Relaxed structures: Se

Biaxial strain was applied to pure Se in the (11-20) plane. Positive strain is tensile. The atoms and the rest of the lattice relaxed, so that the only stress is the imposed one.

Se (P3121), -0.8% biaxial strain in the (11-20) plane, relaxed in r2SCAN+D3(BJ) (VASP) (doubtful: two programs disagree under rev-vdW-DF2):
{"group": "C2", "cell": {"a": 7.416, "b": 4.362, "c": 4.981, "beta": 90.0}, "sites": [["Se", "2a", 0, 0.7737, 0], ["Se", "4c", 0.1148, 0.1131, 0.3328]]}

Se (P3121), -0.8% biaxial strain in the (11-20) plane, relaxed in r2SCAN+rVV10 (VASP):
{"group": "C2", "cell": {"a": 7.384, "b": 4.342, "c": 4.999, "beta": 90.0}, "sites": [["Se", "2a", 0, 0.7722, 0], ["Se", "4c", 0.1156, 0.1139, 0.3328]]}

Se (P3121), +0.8% biaxial strain in the (11-20) plane, relaxed in r2SCAN+D3(BJ) (VASP) (doubtful: two programs disagree under rev-vdW-DF2):
{"group": "C2", "cell": {"a": 7.536, "b": 4.271, "c": 5.062, "beta": 90.0}, "sites": [["Se", "2a", 0, 0.7722, 0], ["Se", "4c", 0.1122, 0.1139, 0.3338]]}

Se (P3121), +0.8% biaxial strain in the (11-20) plane, relaxed in r2SCAN+rVV10 (VASP):
{"group": "C2", "cell": {"a": 7.503, "b": 4.251, "c": 5.079, "beta": 90.0}, "sites": [["Se", "2a", 0, 0.7706, 0], ["Se", "4c", 0.113, 0.1147, 0.3339]]}

Se (P3121), +1.6% biaxial strain in the (11-20) plane, relaxed in r2SCAN+D3(BJ) (VASP) (doubtful: two programs disagree under rev-vdW-DF2):
{"group": "C2", "cell": {"a": 7.596, "b": 4.229, "c": 5.102, "beta": 90.0}, "sites": [["Se", "2a", 0, 0.7716, 0], ["Se", "4c", 0.1109, 0.1142, 0.3343]]}

Se (P3121), +1.6% biaxial strain in the (11-20) plane, relaxed in rev-vdW-DF2 (Quantum ESPRESSO) (doubtful: two programs disagree under rev-vdW-DF2):
{"group": "C2", "cell": {"a": 7.304, "b": 4.083, "c": 5.229, "beta": 90.0}, "sites": [["Se", "2a", 0, 0.7564, 0], ["Se", "4c", 0.1183, 0.1218, 0.3342]]}

Se (P3121), +1.6% biaxial strain in the (11-20) plane, relaxed in PBEsol+D3 (GPAW) (doubtful: it relaxed to a cell whose proportions differ from the given one's by over 8%):
{"group": "C2", "cell": {"a": 6.927, "b": 3.883, "c": 5.216, "beta": 90.0}, "sites": [["Se", "2a", 0, 0.7425, 0], ["Se", "4c", 0.1249, 0.1288, 0.3342]]}

Se (P3121), +1.6% biaxial strain in the (11-20) plane, relaxed in r2SCAN+rVV10 (VASP):
{"group": "C2", "cell": {"a": 7.562, "b": 4.209, "c": 5.12, "beta": 90.0}, "sites": [["Se", "2a", 0, 0.77, 0], ["Se", "4c", 0.1117, 0.115, 0.3343]]}

Se (P3121), +1.6% biaxial strain in the (11-20) plane, other dimensions held, relaxed in r2SCAN+D3(BJ) (VASP) (doubtful: two programs disagree under rev-vdW-DF2):
{"group": "C2", "cell": {"a": 7.596, "b": 4.316, "c": 5.102, "beta": 90.0}, "sites": [["Se", "2a", 0, 0.7761, 0], ["Se", "4c", 0.1106, 0.112, 0.3338]]}

Se (P3121), +1.6% biaxial strain in the (11-20) plane, other dimensions held, relaxed in rev-vdW-DF2 (Quantum ESPRESSO) (doubtful: two programs disagree under rev-vdW-DF2):
{"group": "C2", "cell": {"a": 7.304, "b": 4.151, "c": 5.229, "beta": 90.0}, "sites": [["Se", "2a", 0, 0.7607, 0], ["Se", "4c", 0.1179, 0.1197, 0.3338]]}

Se (P3121), +1.6% biaxial strain in the (11-20) plane, other dimensions held, relaxed in PBEsol+D3 (GPAW) (doubtful: it relaxed to a cell whose proportions differ from the given one's by over 8%):
{"group": "C2", "cell": {"a": 6.927, "b": 3.936, "c": 5.216, "beta": 90.0}, "sites": [["Se", "2a", 0, 0.7466, 0], ["Se", "4c", 0.1247, 0.1267, 0.3338]]}

Se (P3121), +1.6% biaxial strain in the (11-20) plane, other dimensions held, relaxed in r2SCAN+rVV10 (VASP):
{"group": "C2", "cell": {"a": 7.562, "b": 4.297, "c": 5.12, "beta": 90.0}, "sites": [["Se", "2a", 0, 0.7746, 0], ["Se", "4c", 0.1113, 0.1127, 0.3338]]}
